Relaxed structures: Cd4SeTe3

In Cd4SeTe3, every Cd atom was replaced by Zn or Hg. Each began in the structure of Cd4SeTe3, and the atoms and the lattice relaxed within its symmetry.

Zn4SeTe3 (Amm2), relaxed in r2SCAN:
{"group": "Amm2", "cell": {"a": 4.251, "b": 8.496, "c": 11.997}, "sites": [["Se", "2a", 0, 0, 0.3756], ["Te", "2a", 0, 0, 0.874], ["Te", "4e", 0.5, 0.2495, 0.6251], ["Zn", "2b", 0.5, 0, 0], ["Zn", "2b", 0.5, 0, 0.4911], ["Zn", "4d", 0, 0.2389, 0.2546]]}

Hg4SeTe3 (Amm2), relaxed in PBEsol:
{"group": "Amm2", "cell": {"a": 4.541, "b": 9.088, "c": 12.815}, "sites": [["Hg", "2b", 0.5, 0, 0.4929], ["Hg", "2b", 0.5, 0, 0.9999], ["Hg", "4d", 0, 0.2397, 0.254], ["Se", "2a", 0, 0, 0.376], ["Te", "2a", 0, 0, 0.8733], ["Te", "4e", 0.5, 0.2493, 0.6249]]}

Hg4SeTe3 (Amm2), held on the lattice of Cd4SeTe3, relaxed in r2SCAN:
{"group": "Amm2", "cell": {"a": 4.566, "b": 9.13, "c": 12.891}, "sites": [["Hg", "2b", 0.5, 0, 0.4931], ["Hg", "2b", 0.5, 0, 0.9996], ["Hg", "4d", 0, 0.2393, 0.254], ["Se", "2a", 0, 0, 0.3763], ["Te", "2a", 0, 0, 0.8731], ["Te", "4e", 0.5, 0.2495, 0.6249]]}

Hg4SeTe3 (Amm2), held on the lattice of Cd4SeTe3, relaxed in PBEsol:
{"group": "Amm2", "cell": {"a": 4.521, "b": 9.039, "c": 12.761}, "sites": [["Hg", "2b", 0.5, 0, 0.4927], ["Hg", "2b", 0.5, 0, 0.9999], ["Hg", "4d", 0, 0.2395, 0.254], ["Se", "2a", 0, 0, 0.3762], ["Te", "2a", 0, 0, 0.8732], ["Te", "4e", 0.5, 0.2492, 0.625]]}
